Relaxed structures: Sc2Ge2O5

In Sc2Ge2O5, every Sc atom was replaced by Y, In or Lu. Each began in the structure of Sc2Ge2O5, and the atoms and the lattice relaxed within its symmetry.

Lu2Ge2O5 (P-3m1), unstable to distortion according to a learned potential, relaxed in rev-vdW-DF2 (VASP):
{"group": "P-3m1", "cell": {"a": 3.404, "c": 12.817}, "sites": [["Ge", "2d", "1/3", "2/3", 0.8937], ["Lu", "2c", 0, 0, 0.3296], ["O", "1a", 0, 0, 0], ["O", "2d", "1/3", "2/3", 0.2157], ["O", "2d", "1/3", "2/3", 0.6104]]}

In2Ge2O5 (P-3m1), held on the lattice of Sc2Ge2O5, relaxed in rev-vdW-DF2 (VASP):
{"group": "P-3m1", "cell": {"a": 3.256, "c": 12.83}, "sites": [["Ge", "2d", "1/3", "2/3", 0.889], ["In", "2c", 0, 0, 0.3387], ["O", "1a", 0, 0, 0], ["O", "2d", "1/3", "2/3", 0.222], ["O", "2d", "1/3", "2/3", 0.5949]]}
